Relaxed structures: Au2InSn2Sb

One point defect at a time was put into Au2InSn2Sb: Au-on-Sn antisite (next to 4 Au, 3 Sb and 3 Sn); Sb vacancy. The perfect cell has 24 atoms. Its lattice was held, and the atoms relaxed.

Au2InSn2Sb (R3m), relaxed in r2SCAN (VASP):
{"group": "R3m", "cell": {"a": 4.953, "c": 21.29}, "sites": [["Au", "3a", 0, 0, 0.0004], ["Au", "3a", 0, 0, 0.499], ["In", "3a", 0, 0, 0.3684], ["Sb", "3a", 0, 0, 0.6324], ["Sn", "3a", 0, 0, 0.131], ["Sn", "3a", 0, 0, 0.8687]]}

Au2InSn2Sb (R3m), relaxed in PBEsol (VASP):
{"group": "R3m", "cell": {"a": 4.895, "c": 21.311}, "sites": [["Au", "3a", 0, 0, 0.0003], ["Au", "3a", 0, 0, 0.4992], ["In", "3a", 0, 0, 0.369], ["Sb", "3a", 0, 0, 0.6317], ["Sn", "3a", 0, 0, 0.1305], ["Sn", "3a", 0, 0, 0.8692]]}

A neutral Au-on-Sn antisite (next to 4 Au, 3 Sb and 3 Sn) in Au2InSn2Sb (R3m), 24-atom cell, relaxed in r2SCAN (VASP):
{"group": "R3m", "cell": {"a": 9.906, "c": 21.29}, "sites": [["Au", "3a", 0, 0, 0.508], ["Au", "3a", 0, 0, 0.8412], ["Au", "3a", 0, 0, 0.9954], ["Au", "9b", 0.0112, 0.5056, 0.0025], ["Au", "9b", 0.1732, 0.3464, 0.8323], ["In", "3a", 0, 0, 0.378], ["In", "9b", 0.1677, 0.3354, 0.701], ["Sb", "3a", 0, 0, 0.6409], ["Sb", "9b", 0.0045, 0.5023, 0.6301], ["Sn", "3a", 0, 0, 0.1279], ["Sn", "9b", 0.1699, 0.3398, 0.2036], ["Sn", "9b", 0.1766, 0.3532, 0.4667]]}

A neutral Au-on-Sn antisite (next to 4 Au, 3 Sb and 3 Sn) in Au2InSn2Sb (R3m), 24-atom cell, relaxed in PBEsol (VASP):
{"group": "R3m", "cell": {"a": 9.79, "c": 21.311}, "sites": [["Au", "3a", 0, 0, 0.5067], ["Au", "3a", 0, 0, 0.8489], ["Au", "3a", 0, 0, 0.9918], ["Au", "9b", 0.008, 0.504, 0.0027], ["Au", "9b", 0.1734, 0.3469, 0.8325], ["In", "3a", 0, 0, 0.3775], ["In", "9b", 0.1678, 0.3356, 0.7016], ["Sb", "3a", 0, 0, 0.639], ["Sb", "9b", 0.0033, 0.5016, 0.6294], ["Sn", "3a", 0, 0, 0.1252], ["Sn", "9b", 0.1698, 0.3396, 0.204], ["Sn", "9b", 0.1776, 0.3553, 0.4667]]}

A neutral Sb vacancy in Au2InSn2Sb (R3m), 24-atom cell, relaxed in r2SCAN (VASP):
{"group": "R3m", "cell": {"a": 9.906, "c": 21.29}, "sites": [["Au", "3a", 0, 0, 0.5002], ["Au", "3a", 0, 0, 0.9911], ["Au", "9b", 0.1698, 0.3397, 0.8343], ["Au", "9b", 0.1718, 0.3435, 0.3339], ["In", "3a", 0, 0, 0.8604], ["In", "9b", 0.0245, 0.5123, 0.8668], ["Sb", "9b", 0.0019, 0.501, 0.1346], ["Sn", "3a", 0, 0, 0.3688], ["Sn", "3a", 0, 0, 0.6295], ["Sn", "9b", 0.1685, 0.3371, 0.9648], ["Sn", "9b", 0.1728, 0.3455, 0.7048]]}

A neutral Sb vacancy in Au2InSn2Sb (R3m), 24-atom cell, relaxed in PBEsol (VASP):
{"group": "R3m", "cell": {"a": 9.79, "c": 21.311}, "sites": [["Au", "3a", 0, 0, 0.5009], ["Au", "3a", 0, 0, 0.9938], ["Au", "9b", 0.1667, 0.3334, 0.8343], ["Au", "9b", 0.1707, 0.3413, 0.3333], ["In", "3a", 0, 0, 0.8637], ["In", "9b", 0.0259, 0.5129, 0.8666], ["Sb", "9b", 0.0034, 0.5017, 0.133], ["Sn", "3a", 0, 0, 0.3694], ["Sn", "3a", 0, 0, 0.6293], ["Sn", "9b", 0.168, 0.3361, 0.9641], ["Sn", "9b", 0.1722, 0.3444, 0.7057]]}
